Relaxed structures: ZrS3

In ZrS3, one Zr atom in 8 was replaced by Al, Ga or Rh. All runs used one cell of 32 atoms, in which the atoms and the lattice relaxed.

Al substituting for Zr in ZrS3 (P21/m), 1 in 8, spin-polarized, relaxed in r2SCAN+rVV10:
32
Lattice="-5.1149 7.2929 -0.0325 -5.1149 -7.2929 -0.0325 4.0159 0 9.0896" pbc="T T T"
S -5.474 -2.324 1.266
S -0.359 0.501 1.299
S -3.377 0.871 1.491
S -3.377 4.598 1.491
S -5.445 0.991 1.556
S -5.445 4.479 1.556
S -3.637 -6.107 1.739
S -3.637 -3.009 1.739
Zr -4.42 -0.896 3.093
Zr 0.695 -0.927 3.126
Zr -4.313 2.735 3.097
Al -4.158 -4.558 3.646
S -1.679 2.735 3.929
S -6.953 -0.885 3.992
S -1.838 -0.938 4.024
S -1.787 -4.558 4.075
S -4.367 -2.726 5.032
S -4.361 0.927 4.967
S -4.361 4.543 4.967
S 0.748 0.902 5.064
Zr -1.803 -2.724 5.936
Zr -6.918 0.901 5.904
Zr -1.813 0.93 5.863
Zr -1.813 4.54 5.863
S -5.865 -0.957 7.382
S -0.75 -0.866 7.414
S -2.868 2.735 7.421
S -2.842 -4.558 7.498
S -0.773 -4.558 7.504
S -2.816 -0.88 7.496
S 2.299 -0.943 7.529
S -0.802 2.735 7.464

Al substituting for Zr in ZrS3 (P21/m), 1 in 8, spin-polarized, relaxed in rVV10:
32
Lattice="-5.1557 7.3728 -0.0828 -5.1557 -7.3728 -0.0828 4.1367 0 9.1686" pbc="T T T"
S -5.455 -2.336 1.201
S -0.299 0.493 1.284
S -3.325 0.891 1.444
S -3.325 4.639 1.444
S -5.426 1.007 1.489
S -5.426 4.523 1.489
S -3.593 -6.18 1.68
S -3.593 -3.036 1.68
Zr -4.396 -0.9 3.047
Zr -4.396 6.43 3.047
Zr -4.293 2.765 3.06
Al -4.12 -4.608 3.609
S -6.961 -0.895 3.942
S -1.656 2.765 3.931
S -1.805 -0.948 4.025
S -1.747 -4.608 4.083
S -4.359 0.935 4.949
S -4.359 4.594 4.949
S -4.364 -2.757 5.003
S 0.791 0.914 5.086
Zr -6.944 0.909 5.878
Zr -1.8 0.943 5.881
Zr -1.8 4.586 5.881
Zr -1.788 -2.752 5.961
S -5.877 -0.972 7.36
S -0.721 -0.871 7.443
S -2.855 -4.608 7.53
S -2.819 -0.888 7.541
S -2.879 2.765 7.456
S -0.783 2.765 7.501
S -0.756 -4.608 7.55
S 2.337 -0.955 7.624

Ga substituting for Zr in ZrS3 (P21/m), 1 in 8, spin-polarized, relaxed in r2SCAN+rVV10:
32
Lattice="-5.1436 7.306 -0.0417 -5.1436 -7.306 -0.0417 4.0523 0 9.0823" pbc="T T T"
S -5.503 -2.326 1.272
S -0.359 0.499 1.314
S -3.395 0.88 1.478
S -3.395 4.599 1.478
S -5.462 1 1.554
S -5.462 4.48 1.554
S -3.648 -6.155 1.684
S -3.648 -2.977 1.684
Zr -4.438 -0.889 3.078
Zr 0.705 -0.937 3.12
Zr -4.322 2.74 3.099
Ga -4.088 -4.566 3.616
S -1.737 2.74 3.928
S -6.988 -0.882 3.971
S -1.844 -0.945 4.013
S -1.732 -4.566 4.093
S -4.39 -2.723 5.012
S -4.384 0.916 4.964
S -4.384 4.564 4.964
S 0.754 0.897 5.054
Zr -1.829 0.937 5.839
Zr -1.829 4.542 5.839
Zr -1.804 -2.723 5.932
Zr -6.948 0.896 5.89
S -5.896 -0.97 7.353
S -0.752 -0.857 7.395
S -2.883 2.74 7.405
S -0.817 2.74 7.442
S -2.855 -4.566 7.475
S -0.786 -4.566 7.507
S 2.325 -0.951 7.531
S -2.819 -0.875 7.489

Ga substituting for Zr in ZrS3 (P21/m), 1 in 8, spin-polarized, relaxed in rVV10:
32
Lattice="-5.1867 7.3886 -0.0964 -5.1867 -7.3886 -0.0964 4.1822 0 9.1639" pbc="T T T"
S -5.488 -2.332 1.204
S -0.302 0.484 1.3
S -3.344 0.903 1.426
S -3.344 4.639 1.426
S -5.443 1.018 1.486
S -8.789 1.142 1.498
S -5.443 4.523 1.486
S -3.602 -2.989 1.595
Zr -4.411 -0.892 3.029
Zr -4.411 6.434 3.029
Zr -4.301 2.771 3.063
Ga -4.049 -4.618 3.564
S -6.994 -0.89 3.916
S -1.713 2.771 3.93
S -1.807 -0.957 4.013
S -1.68 -4.618 4.109
S -4.378 0.922 4.944
S -4.378 4.619 4.944
S -4.384 -2.743 4.983
S 0.803 0.896 5.079
Zr -6.972 0.904 5.861
Zr -1.811 0.95 5.856
Zr -1.811 4.592 5.856
Zr -1.785 -2.751 5.957
S -5.91 -0.986 7.331
S -0.723 -0.861 7.428
S -2.891 2.771 7.435
S -2.869 -4.618 7.502
S -2.82 -0.881 7.53
S -0.794 2.771 7.478
S -0.77 -4.618 7.558
S 2.367 -0.966 7.627

Rh substituting for Zr in ZrS3 (P21/m), 1 in 8, spin-polarized, relaxed in r2SCAN+rVV10:
32
Lattice="-5.0633 7.3246 -0.039 -5.0633 -7.3246 -0.039 3.9895 0 9.1331" pbc="T T T"
S -5.383 -2.307 1.222
S -0.32 0.476 1.261
S -3.325 0.876 1.475
S -5.4 1.01 1.547
S -5.4 4.484 1.547
S -3.325 4.617 1.475
S -3.617 -6.12 1.871
S -3.617 -3.035 1.871
Zr -4.379 -0.886 3.072
Zr 0.685 -0.945 3.111
Zr -4.252 2.747 3.057
Rh -4.12 -4.578 3.631
S -6.885 -0.894 4.007
S -1.821 -0.937 4.046
S -1.602 2.747 3.963
S -1.815 -4.578 4.131
S -4.318 0.961 4.953
S -4.318 4.533 4.953
S -4.306 -2.707 5.057
S 0.757 0.876 5.096
Zr -6.848 0.9 5.934
Zr -1.787 0.938 5.881
Zr -1.787 4.556 5.881
Zr -1.785 -2.731 5.973
S -5.773 -0.973 7.381
S -0.71 -0.858 7.42
S -2.839 2.747 7.439
S -2.824 -4.578 7.529
S -0.757 -4.578 7.535
S -2.774 -0.874 7.541
S -0.774 2.747 7.483
S 2.289 -0.957 7.58

Rh substituting for Zr in ZrS3 (P21/m), 1 in 8, spin-polarized, relaxed in rVV10:
32
Lattice="-5.1009 7.3982 -0.0957 -5.1009 -7.3982 -0.0957 4.1207 0 9.2246" pbc="T T T"
S -5.351 -2.314 1.141
S -0.25 0.464 1.237
S -3.257 0.891 1.432
S -3.257 4.658 1.432
S -5.367 1.022 1.475
S -5.367 4.526 1.475
S -3.555 -6.194 1.789
S -3.555 -3.054 1.789
Zr -4.343 -0.895 3.026
Zr -4.221 2.774 3.018
Zr -4.343 6.444 3.026
Rh -4.086 -4.624 3.566
S -6.881 -0.905 3.954
S -1.78 -0.945 4.05
S -1.574 2.774 3.971
S -1.763 -4.624 4.138
S -4.306 0.968 4.934
S -4.306 4.581 4.934
S -4.297 -2.733 5.035
S 0.804 0.884 5.131
Zr -1.769 0.95 5.909
Zr -1.769 4.599 5.909
Zr -1.766 -6.49 6.001
Zr -1.766 -2.758 6.001
S -5.778 -0.984 7.363
S -0.678 -0.866 7.459
S -2.848 2.774 7.481
S -0.753 2.774 7.531
S -2.833 -4.624 7.563
S -0.736 -4.624 7.585
S -2.773 -0.882 7.591
S 2.328 -0.968 7.686
